Relaxed structures: Sn2SiGe3

In Sn2SiGe3, one Sn atom in 12 (next to 4 Sn) was replaced by Al, In or Sb. All runs used one cell of 36 atoms, in which the atoms and the lattice relaxed.

Al substituting for Sn (next to 4 Sn) in Sn2SiGe3 (P3m1), 1 in 12, relaxed in PBE:
{"group": "P31m", "cell": {"a": 7.256, "c": 21.152}, "sites": [["Al", "1a", 0, 0, 0.8101], ["Ge", "1a", 0, 0, 0.152], ["Ge", "1a", 0, 0, 0.3399], ["Ge", "2b", "1/3", "2/3", 0.151], ["Ge", "2b", "1/3", "2/3", 0.3403], ["Ge", "3c", 0, 0.6662, 0.3023], ["Ge", "3c", 0, 0.6668, 0.5156], ["Ge", "3c", 0, 0.6676, 0.0001], ["Ge", "3c", 0, 0.6694, 0.633], ["Si", "1a", 0, 0, 0.036], ["Si", "2b", "1/3", "2/3", 0.0345], ["Si", "3c", 0, 0.6664, 0.1863], ["Sn", "1a", 0, 0, 0.4673], ["Sn", "1a", 0, 0, 0.6833], ["Sn", "2b", "1/3", "2/3", 0.4675], ["Sn", "2b", "1/3", "2/3", 0.6806], ["Sn", "2b", "1/3", "2/3", 0.8158], ["Sn", "3c", 0, 0.6902, 0.8733]]}

In substituting for Sn (next to 4 Sn) in Sn2SiGe3 (P3m1), 1 in 12, spin-polarized, relaxed in PBE:
{"group": "P31m", "cell": {"a": 7.267, "c": 21.311}, "sites": [["Ge", "1a", 0, 0, 0.1526], ["Ge", "1a", 0, 0, 0.3404], ["Ge", "2b", "1/3", "2/3", 0.1525], ["Ge", "2b", "1/3", "2/3", 0.3393], ["Ge", "3c", 0, 0.6638, 0.6306], ["Ge", "3c", 0, 0.6644, 0.5138], ["Ge", "3c", 0, 0.6665, 0.0031], ["Ge", "3c", 0, 0.6671, 0.3026], ["In", "1a", 0, 0, 0.8047], ["Si", "1a", 0, 0, 0.0372], ["Si", "2b", "1/3", "2/3", 0.0369], ["Si", "3c", 0, 0.667, 0.1875], ["Sn", "1a", 0, 0, 0.4674], ["Sn", "1a", 0, 0, 0.6745], ["Sn", "2b", "1/3", "2/3", 0.4656], ["Sn", "2b", "1/3", "2/3", 0.6802], ["Sn", "2b", "1/3", "2/3", 0.8154], ["Sn", "3c", 0, 0.6816, 0.8769]]}

Sb substituting for Sn (next to 4 Sn) in Sn2SiGe3 (P3m1), 1 in 12, relaxed in PBE (doubtful):
{"group": "P31m", "cell": {"a": 7.31, "c": 21.227}, "sites": [["Ge", "1a", 0, 0, 0.1527], ["Ge", "1a", 0, 0, 0.3397], ["Ge", "2b", "1/3", "2/3", 0.1523], ["Ge", "2b", "1/3", "2/3", 0.3396], ["Ge", "3c", 0, 0.6635, 0.6314], ["Ge", "3c", 0, 0.6665, 0.5135], ["Ge", "3c", 0, 0.6666, 0.3028], ["Ge", "3c", 0, 0.6679, 0.0033], ["Sb", "1a", 0, 0, 0.8134], ["Si", "1a", 0, 0, 0.0367], ["Si", "2b", "1/3", "2/3", 0.0362], ["Si", "3c", 0, 0.6665, 0.187], ["Sn", "1a", 0, 0, 0.4668], ["Sn", "1a", 0, 0, 0.6753], ["Sn", "2b", "1/3", "2/3", 0.4666], ["Sn", "2b", "1/3", "2/3", 0.6787], ["Sn", "2b", "1/3", "2/3", 0.8132], ["Sn", "3c", 0, 0.6631, 0.876]]}
